Crystal record: TiTa5Al2C4 (P3m1)

The starting structure is that of Ta3AlC2 (P6_3/mmc), with 1/6 of the Ta replaced by Ti in one ordered arrangement.

How was it computed?
The geometry is from LDA (VASP, 520 eV cutoff) under symmetry constraints. Values from the machine-learned potential PET-MAD-S 1.6 follow a separate relaxation.

Computing times, on virtual CPUs of a shared server
Method | k-points | One run
LDA (VASP) | 11×11×2 | not given
r2SCAN (GPAW) | 11×11×2 | 7.4 min on 8 CPUs
PET-MAD-S 1.6 | n/a | under 1 s on 1 CPU
One run is the wall time to compute the 12-atom cell from scratch, at fixed geometry with those k-points, plus any analysis of its bands, orbitals and charges, which differs between methods.

The density of states is a broadened average over interpolated bands, and can be 20% or more from the value at the Fermi level itself. The formation energy's elemental references include diamond-cubic C. The k-mesh alone can make changes of about 3% in the density of states, so its trend here is hardly resolved.

Where are the atoms?
The crystal is trigonal, P3m1 (No. 156), with a = 3.073 Å, c = 18.792 Å. Its sites are C 1a (0, 0, 0.4317), 1a (0, 0, 0.0673), 1c (2/3, 1/3, 0.5704), 1c (2/3, 1/3, 0.9272); Al 1b (1/3, 2/3, 0.2485), 1b (1/3, 2/3, 0.7541); Ti 1a (0, 0, 0.8695); Ta 1c (2/3, 1/3, 0.1306), 1a (0, 0, 0.6361), 1c (2/3, 1/3, 0.3654), 1b (1/3, 2/3, 0.5014), 1b (1/3, 2/3, 0.9978).

What does the calculation predict?
Formation energy (eV/atom): LDA gives −0.674, PET-MAD-S 1.6 gives −0.720
Volume per atom (Å³): LDA gives 12.80, PET-MAD-S 1.6 gives 13.11
Bulk modulus (GPa): PET-MAD-S 1.6 gives 166
Density of states within 0.4 eV of E_F (states/eV per atom): LDA gives 0.28

It has no band gap in LDA, and the states at the Fermi level are mainly Ta d and Ti d.

What is known of its stability?
At 0 K, PET-MAD-S 1.6 finds no imaginary vibration in a supercell of 48 atoms.